Cubic Hf6Al2N from first principles

The starting structure is a calculated one from the Alexandria database (agm003495676).

We optimised the atoms and lattice with plane-wave r2SCAN in our DFT code, keeping the symmetry. We then ran the hybrid HSE06 (our DFT code) on the result. For comparison we relaxed it with PBEsol (our DFT code) and the machine-learned potential PET-OMat-S.

Computing times, on virtual CPUs of a shared AMD EPYC server
Method | k-points | One run
r2SCAN (our DFT code) | 6×6×6 | 43 s on 1 CPU
r2SCAN (VASP) | 6×6×6 | not given
PBEsol (our DFT code) | 6×6×6 | 22 s on 1 CPU
TM (VASP) | 6×6×6 | not given
r2SCAN+SOC (our DFT code) | 6×6×6 | 43 s on 2 CPUs
HSE06 (our DFT code) | 6×6×6 | 42 s on 8 CPUs
PET-OMat-S | n/a | under 1 s on 1 CPU
One run is the wall time to compute the 9-atom cell from scratch, at fixed geometry with those k-points, plus any analysis of its bands, orbitals and charges, which differs between methods.

HSE06 tends to make a metal's bands too wide and its moments too large, so a GGA is often nearer to measurement. The density of states is a broadened average over interpolated bands, and can be 20% or more from the value at the Fermi level itself.

data_Hf6Al2N
_symmetry_space_group_name_H-M 'Fm-3m'
_symmetry_Int_Tables_number 225
_cell_length_a 8.74
_cell_length_b 8.74
_cell_length_c 8.74
_cell_angle_alpha 90
_cell_angle_beta 90
_cell_angle_gamma 90
loop_
_atom_site_label
_atom_site_fract_x
_atom_site_fract_y
_atom_site_fract_z
N1 0 0 0
Al1 0.25 0.25 0.25
Hf1 0 0 0.2551

At 0 K, PBEsol finds no imaginary vibration at the zone centre.

Formation energy (eV/atom): r2SCAN gives −0.595, PBEsol gives −0.591, PET-OMat-S gives −0.586
Volume per atom (Å³): r2SCAN gives 18.54, PBEsol gives 18.18, PET-OMat-S gives 18.64
Bulk modulus (GPa): PBEsol gives 138, PET-OMat-S gives 132
Density of states at E_F (states/eV per atom): r2SCAN gives 0.86, HSE06 gives 0.72, PBEsol gives 0.92
Shear modulus (GPa): PBEsol gives 52, PET-OMat-S gives 56
Debye temperature from elasticity (K): PBEsol gives 270, PET-OMat-S gives 279
Highest phonon at Γ (cm⁻¹): PBEsol gives 522, PET-OMat-S gives 508

It has no band gap in r2SCAN, and the states at the Fermi level are mainly Hf d. It has none in HSE06 either.